Relaxed structures: WMo2VSe8

One point defect at a time was put into WMo2VSe8: Se vacancy (site 5 of 8); Se interstitial; W interstitial. The perfect cell has 36 atoms. Its lattice was held, and the atoms relaxed.

WMo2VSe8 (P3m1), spin-polarized, relaxed in r2SCAN+rVV10:
{"group": "P3m1", "cell": {"a": 3.31, "c": 26.079}, "sites": [["Mo", "1a", 0, 0, 0.126], ["Mo", "1b", "1/3", "2/3", 0.8752], ["Se", "1a", 0, 0, 0.3139], ["Se", "1a", 0, 0, 0.4357], ["Se", "1a", 0, 0, 0.8117], ["Se", "1a", 0, 0, 0.9387], ["Se", "1b", "1/3", "2/3", 0.0625], ["Se", "1b", "1/3", "2/3", 0.1894], ["Se", "1b", "1/3", "2/3", 0.5604], ["Se", "1b", "1/3", "2/3", 0.6878], ["V", "1b", "1/3", "2/3", 0.3748], ["W", "1a", 0, 0, 0.6241]]}

A neutral Se vacancy (site 5 of 8) in WMo2VSe8 (P3m1), 36-atom cell, spin-polarized, relaxed in r2SCAN+rVV10:
{"group": "P31m", "cell": {"a": 5.733, "c": 26.079}, "sites": [["Mo", "1a", 0, 0, 0.124], ["Mo", "2b", "1/3", "2/3", 0.1239], ["Mo", "3c", 0, 0.3341, 0.8749], ["Se", "1a", 0, 0, 0.3118], ["Se", "1a", 0, 0, 0.4393], ["Se", "1a", 0, 0, 0.8136], ["Se", "2b", "1/3", "2/3", 0.3118], ["Se", "2b", "1/3", "2/3", 0.4393], ["Se", "2b", "1/3", "2/3", 0.8112], ["Se", "2b", "1/3", "2/3", 0.9386], ["Se", "3c", 0, 0.333, 0.0605], ["Se", "3c", 0, 0.3331, 0.6862], ["Se", "3c", 0, 0.3334, 0.5645], ["Se", "3c", 0, 0.3334, 0.1875], ["V", "1a", 0, 0, 0.6253], ["V", "2b", "1/3", "2/3", 0.6254], ["W", "3c", 0, 0.3333, 0.3756]]}

A neutral Se vacancy (site 5 of 8) in WMo2VSe8 (P3m1), 36-atom cell, spin-polarized, relaxed in rVV10:
{"group": "P31m", "cell": {"a": 5.819, "c": 26.109}, "sites": [["Mo", "1a", 0, 0, 0.1239], ["Mo", "2b", "1/3", "2/3", 0.1238], ["Mo", "3c", 0, 0.3355, 0.8746], ["Se", "1a", 0, 0, 0.311], ["Se", "1a", 0, 0, 0.4407], ["Se", "1a", 0, 0, 0.8125], ["Se", "2b", "1/3", "2/3", 0.311], ["Se", "2b", "1/3", "2/3", 0.4407], ["Se", "2b", "1/3", "2/3", 0.8097], ["Se", "2b", "1/3", "2/3", 0.9394], ["Se", "3c", 0, 0.333, 0.0592], ["Se", "3c", 0, 0.333, 0.6873], ["Se", "3c", 0, 0.3334, 0.1884], ["Se", "3c", 0, 0.3335, 0.5639], ["V", "1a", 0, 0, 0.6255], ["V", "2b", "1/3", "2/3", 0.6257], ["W", "3c", 0, 0.3333, 0.3758]]}

A neutral Se interstitial in WMo2VSe8 (P3m1), 36-atom cell, spin-polarized, relaxed in r2SCAN+rVV10 (doubtful: the cell, or its vacuum, may be too small for this result):
37
Lattice="4.965 2.8665 0 4.965 -2.8665 0 0 0 -26.0793" pbc="T T T"
Se 0.45 0.244 -24.664
Se 3.76 0.244 -24.664
Se 7.07 0.244 -24.664
Mo 3.761 -1.667 -23.021
Mo 2.106 1.2 -23.02
Mo 5.416 1.2 -23.02
Se 0.451 0.245 -21.377
Se 3.762 0.244 -21.377
Se 7.072 0.245 -21.378
Se 3.792 -1.649 -18.456
Se 2.145 1.221 -18.488
Se 5.454 1.223 -18.488
W 7.072 0.245 -16.823
W 0.517 0.255 -16.83
W 3.803 0.297 -16.83
Se 3.787 -1.652 -15.235
Se 2.155 1.211 -15.148
Se 5.45 1.236 -15.148
Se 4.816 -1.058 -12.792
Se 2.023 -0.745 -10.813
Se 3.69 2.101 -10.813
Se 5.324 -0.764 -10.594
V 0.377 0.102 -9.163
V 3.601 0.251 -9.163
V 7.093 0.257 -9.2
Se 5.361 -0.743 -7.694
Se 2.04 -0.756 -7.585
Se 3.689 2.121 -7.585
Se 3.736 -1.681 -4.769
Se 2.073 1.184 -4.769
Se 5.386 1.18 -4.769
Mo 0.423 0.227 -3.13
Mo 3.732 0.228 -3.13
Mo 7.044 0.229 -3.131
Se 3.734 -1.682 -1.484
Se 2.078 1.185 -1.485
Se 5.389 1.183 -1.485

A neutral Se interstitial in WMo2VSe8 (P3m1), 36-atom cell, spin-polarized, relaxed in rVV10 (doubtful: the cell, or its vacuum, may be too small for this result):
37
Lattice="5.0398 2.9097 0 5.0398 -2.9097 0 0 0 -26.1091" pbc="T T T"
Se 0.441 0.238 -24.721
Se 3.8 0.238 -24.721
Se 7.16 0.238 -24.721
Mo 3.8 -1.702 -23.051
Mo 2.12 1.208 -23.05
Mo 5.48 1.208 -23.05
Se 0.438 0.239 -21.381
Se 3.8 0.236 -21.381
Se 7.161 0.238 -21.381
Se 3.794 -1.706 -18.481
Se 2.124 1.208 -18.523
Se 5.482 1.211 -18.523
W 0.478 0.225 -16.833
W 7.113 0.211 -16.827
W 3.807 0.277 -16.833
Se 3.782 -1.713 -15.22
Se 2.134 1.196 -15.113
Se 5.477 1.225 -15.113
Se 4.894 -1.07 -12.82
Se 2.107 -0.727 -10.842
Se 3.798 2.164 -10.842
Se 5.466 -0.74 -10.589
V 0.436 0.129 -9.161
V 3.704 0.288 -9.161
V 7.265 0.299 -9.2
Se 5.498 -0.722 -7.678
Se 2.124 -0.737 -7.571
Se 3.798 2.183 -7.571
Se 3.811 -1.696 -4.819
Se 2.122 1.213 -4.819
Se 5.485 1.207 -4.819
Mo 0.446 0.24 -3.157
Mo 3.805 0.242 -3.157
Mo 7.167 0.242 -3.158
Se 3.806 -1.698 -1.483
Se 2.125 1.212 -1.484
Se 5.486 1.21 -1.484

A neutral W interstitial in WMo2VSe8 (P3m1), 36-atom cell, spin-polarized, relaxed in r2SCAN+rVV10:
37
Lattice="4.965 2.8665 0 4.965 -2.8665 0 0 0 -26.0793" pbc="T T T"
Se 4.965 -2.802 -24.48
Se 3.31 0.064 -24.48
Se 6.62 0.064 -24.48
Mo 3.31 -1.847 -22.826
Mo 6.62 -1.847 -22.826
Mo 4.965 1.02 -22.826
Se 4.965 -2.802 -21.173
Se 3.31 0.064 -21.173
Se 6.62 0.064 -21.173
Se 3.31 -1.849 -18.014
Se 6.62 -1.848 -18.015
Se 4.965 1.017 -18.014
W 4.966 -2.805 -16.355
W 3.309 0.062 -16.355
W 6.62 0.062 -16.353
Se 3.313 -1.849 -14.694
Se 6.62 -1.848 -14.694
Se 4.962 1.017 -14.694
Se 6.62 0.141 -11.557
Se 0.091 -0.005 -11.481
Se 3.219 -0.005 -11.481
W 6.62 -1.492 -9.772
V 4.624 0.758 -9.773
V 8.616 0.758 -9.773
V 6.62 1.839 -9.772
Se 0.091 -0.005 -8.064
Se 3.219 -0.005 -8.064
Se 6.62 0.142 -7.987
Se 3.313 -1.849 -4.859
Se 6.62 -1.848 -4.86
Se 4.962 1.017 -4.859
Mo 4.966 -2.804 -3.205
Mo 3.309 0.062 -3.205
Mo 6.62 0.062 -3.207
Se 3.31 -1.849 -1.552
Se 6.62 -1.848 -1.551
Se 4.965 1.017 -1.552

A neutral W interstitial in WMo2VSe8 (P3m1), 36-atom cell, spin-polarized, relaxed in rVV10:
37
Lattice="5.0398 2.9097 0 5.0398 -2.9097 0 0 0 -26.1091" pbc="T T T"
Se 5.04 -2.844 -24.536
Se 3.36 0.066 -24.536
Se 6.72 0.066 -24.536
Mo 3.36 -1.874 -22.853
Mo 6.72 -1.874 -22.853
Mo 5.04 1.036 -22.853
Se 5.04 -2.844 -21.17
Se 3.36 0.066 -21.17
Se 6.72 0.066 -21.17
Se 3.36 -1.878 -18.061
Se 6.72 -1.876 -18.062
Se 5.04 1.032 -18.061
W 5.041 -2.847 -16.371
W 3.359 0.062 -16.371
W 6.72 0.063 -16.369
Se 3.363 -1.878 -14.679
Se 6.72 -1.877 -14.678
Se 5.036 1.032 -14.679
Se 6.72 0.144 -11.601
Se 0.088 -0.007 -11.522
Se 3.272 -0.007 -11.522
V 3.709 -2.14 -9.783
W 6.72 -1.51 -9.783
V 4.691 0.77 -9.783
V 6.72 1.867 -9.783
Se 0.088 -0.007 -8.044
Se 3.272 -0.007 -8.044
Se 6.72 0.144 -7.964
Se 3.364 -1.877 -4.895
Se 6.72 -1.876 -4.896
Se 5.036 1.033 -4.895
Mo 5.041 -2.847 -3.212
Mo 3.359 0.063 -3.212
Mo 6.72 0.063 -3.214
Se 3.36 -1.877 -1.53
Se 6.72 -1.876 -1.529
Se 5.04 1.032 -1.53
